Relaxed structures: LaRhC2

One point defect at a time was put into LaRhC2: Rh vacancy; La vacancy; Rh interstitial. The perfect cell has 32 atoms. Its lattice was held, and the atoms relaxed.

LaRhC2 (P41), relaxed in r2SCAN:
{"group": "P4_1", "cell": {"a": 3.981, "c": 15.318}, "sites": [["C", "4a", 0.147, 0.8313, 0.709], ["C", "4a", 0.1555, 0.3429, 0.8874], ["La", "4a", 0.3491, 0.3507, 0.5001], ["Rh", "4a", 0.1478, 0.8391, 0.844]]}

LaRhC2 (P41), relaxed in PBEsol:
{"group": "P4_1", "cell": {"a": 3.935, "c": 15.201}, "sites": [["C", "4a", 0.1451, 0.834, 0.71], ["C", "4a", 0.1527, 0.3465, 0.8873], ["La", "4a", 0.3524, 0.3555, 0.4989], ["Rh", "4a", 0.1425, 0.8423, 0.8444]]}

A neutral Rh vacancy in LaRhC2 (P41), 32-atom cell, relaxed in r2SCAN:
31
Lattice="-3.9815 3.9815 0 -3.9815 -3.9815 0 3.9815 0 15.3182" pbc="T T T"
La -3.405 0.6 0.009
Rh -5.352 -1.394 1.43
Rh -1.351 -1.402 1.425
C -3.368 -1.37 2.079
C -3.366 2.616 2.118
C -2.582 -1.325 3.172
C -2.582 2.68 3.214
La -4.565 0.606 3.813
La -0.589 0.615 3.803
Rh -2.556 -1.327 5.215
Rh -2.572 2.67 5.303
C -2.579 0.629 5.922
C -2.571 -3.338 5.96
C -2.58 -2.54 7.025
C -2.63 1.392 7.028
La -4.504 -0.721 7.66
La -0.603 -0.618 7.655
Rh -2.697 1.354 9.086
C -0.664 1.388 9.731
C -0.538 -2.633 9.914
C -1.418 1.319 10.838
C -1.329 -2.668 10.927
La -3.413 -0.645 11.507
La 0.567 -0.595 11.505
Rh -1.446 1.354 12.873
Rh -1.467 -2.616 12.961
C -1.393 -0.601 13.594
C 2.576 -0.625 13.581
C -1.345 -1.379 14.696
C -1.337 2.571 14.67
La 0.572 -3.382 15.315

A neutral Rh vacancy in LaRhC2 (P41), 32-atom cell, relaxed in PBEsol:
31
Lattice="-3.9355 3.9355 0 -3.9355 -3.9355 0 3.9355 0 15.2013" pbc="T T T"
Rh -5.3 -1.398 1.425
Rh -1.347 -1.408 1.421
C -3.342 -1.369 2.064
C -3.339 2.574 2.099
C -2.544 -1.324 3.164
C -2.544 2.636 3.203
La -4.492 0.583 3.771
La -0.561 0.593 3.761
Rh -2.507 -1.327 5.188
Rh -2.522 2.624 5.267
C -2.523 -3.313 5.917
C -2.533 0.606 5.875
C -2.537 -2.504 6.99
C -2.588 1.385 6.984
La -4.439 -0.687 7.602
La -0.58 -0.587 7.598
Rh -2.647 1.36 9.019
C -0.644 1.396 9.656
C -0.533 -2.579 9.82
C -1.32 -2.619 10.849
C -1.413 1.32 10.768
La -3.394 -0.622 11.393
La 0.541 -0.57 11.396
Rh -1.449 1.35 12.785
Rh -1.471 -2.575 12.855
C -1.386 -0.584 13.486
C 2.534 -0.606 13.472
C -1.338 -1.375 14.593
C -1.335 2.536 14.573
La 0.552 -3.364 15.176
La 0.556 0.571 15.196

A neutral La vacancy in LaRhC2 (P41), 32-atom cell, relaxed in r2SCAN:
31
Lattice="-3.9815 3.9815 0 -3.9815 -3.9815 0 3.9815 0 15.3182" pbc="T T T"
Rh -1.394 -1.491 1.401
Rh -5.331 -1.332 1.428
C -3.401 2.516 2.043
C -3.446 -1.274 2.171
C -2.619 -1.319 3.218
C -2.653 2.656 3.16
La -0.652 0.601 3.617
La -4.637 0.611 3.825
Rh -2.616 2.627 5.233
Rh -2.612 -1.362 5.294
C -2.628 -3.38 5.94
C -2.616 0.616 5.928
C -2.657 -2.606 7.046
C -2.645 1.407 7.019
La -0.604 -0.606 7.647
La -4.575 -0.612 7.679
Rh -2.605 -2.587 9.117
Rh -2.597 1.384 9.106
C -0.588 -2.627 9.773
C -0.597 1.381 9.795
C -1.359 -2.668 10.879
C -1.38 1.319 10.893
La 0.63 -0.601 11.512
La -3.353 -0.603 11.637
Rh -1.383 -2.616 12.931
Rh -1.355 1.359 12.948
C -1.216 -0.613 13.597
C 2.535 -0.604 13.629
C -1.36 -1.364 14.688
C -1.241 2.626 14.707
La 0.646 0.623 15.281

A neutral La vacancy in LaRhC2 (P41), 32-atom cell, relaxed in PBEsol:
31
Lattice="-3.9355 3.9355 0 -3.9355 -3.9355 0 3.9355 0 15.2013" pbc="T T T"
Rh -1.398 -1.497 1.394
Rh -5.289 -1.335 1.414
C -3.378 2.459 2.027
C -3.411 -1.276 2.139
C -2.611 2.602 3.148
C -2.581 -1.32 3.201
La -0.628 0.578 3.591
La -4.565 0.586 3.787
Rh -2.563 -1.359 5.249
Rh -2.57 2.583 5.196
C -2.583 -3.356 5.894
C -2.568 0.593 5.881
C -2.609 -2.566 7.002
C -2.601 1.396 6.977
La -4.51 -0.583 7.609
La -0.583 -0.579 7.583
Rh -2.561 -2.534 9.049
Rh -2.555 1.389 9.036
C -0.567 -2.581 9.696
C -0.575 1.391 9.715
C -1.349 -2.617 10.809
C -1.37 1.327 10.819
La 0.606 -0.578 11.414
La -3.331 -0.579 11.527
Rh -1.385 -2.578 12.84
Rh -1.355 1.355 12.853
C -1.222 -0.593 13.489
C 2.488 -0.588 13.517
C -1.356 -1.358 14.586
C -1.257 2.583 14.605
La 0.622 0.592 15.163

A neutral Rh interstitial in LaRhC2 (P41), 32-atom cell, relaxed in r2SCAN:
33
Lattice="-3.9815 3.9815 0 -3.9815 -3.9815 0 3.9815 0 15.3182" pbc="T T T"
Rh -5.339 -1.467 1.407
Rh -1.354 -1.323 1.426
C -3.352 -1.477 2.074
C -3.341 2.717 2.094
C -2.628 -1.299 3.197
C -2.573 2.662 3.201
La -4.619 0.614 3.4
La -0.608 0.586 3.896
Rh -2.724 -1.269 5.28
Rh -2.474 2.703 5.277
Rh -4.597 1.197 5.881
C -2.691 -3.289 5.964
C -2.499 0.702 5.974
C -2.637 -2.485 7.074
C -2.646 1.494 7.084
La -0.589 -0.526 7.708
La -4.576 -0.647 7.9
Rh -2.596 -2.56 9.173
Rh -2.582 1.426 9.181
C -0.575 -2.572 9.811
C -0.574 1.336 9.844
C -1.362 -2.671 10.897
C -1.365 1.295 10.928
La -3.343 -0.605 11.538
La 0.634 -0.612 11.512
Rh -1.37 -2.638 12.945
Rh -1.36 1.345 12.97
C -1.331 -0.633 13.597
C 2.632 -0.625 13.595
C -1.307 -1.421 14.688
C -1.298 2.588 14.7
La -3.341 0.598 15.312
La 0.634 0.596 15.261

A neutral Rh interstitial in LaRhC2 (P41), 32-atom cell, relaxed in PBEsol:
33
Lattice="-3.9355 3.9355 0 -3.9355 -3.9355 0 3.9355 0 15.2013" pbc="T T T"
Rh -5.294 -1.483 1.404
Rh -1.355 -1.308 1.42
C -3.329 -1.504 2.057
C -3.319 2.693 2.076
C -2.598 -1.312 3.188
C -2.537 2.624 3.189
La -4.537 0.592 3.339
La -0.585 0.554 3.856
Rh -2.693 -1.258 5.244
Rh -2.414 2.668 5.237
Rh -4.53 1.166 5.823
C -2.643 -3.261 5.916
C -2.463 0.683 5.926
C -2.575 -2.448 7.034
C -2.616 1.488 7.042
La -0.57 -0.496 7.631
La -4.508 -0.628 7.852
Rh -2.551 -2.515 9.105
Rh -2.542 1.428 9.116
C -0.553 -2.522 9.735
C -0.551 1.324 9.764
C -1.352 -2.625 10.827
C -1.355 1.291 10.854
La -3.323 -0.583 11.438
La 0.609 -0.591 11.413
Rh -1.375 -2.59 12.85
Rh -1.363 1.344 12.873
C -1.328 -0.609 13.494
C 2.588 -0.6 13.488
C -1.304 -1.41 14.591
C -1.297 2.558 14.6
La 0.608 0.572 15.13
La -3.311 0.574 15.18
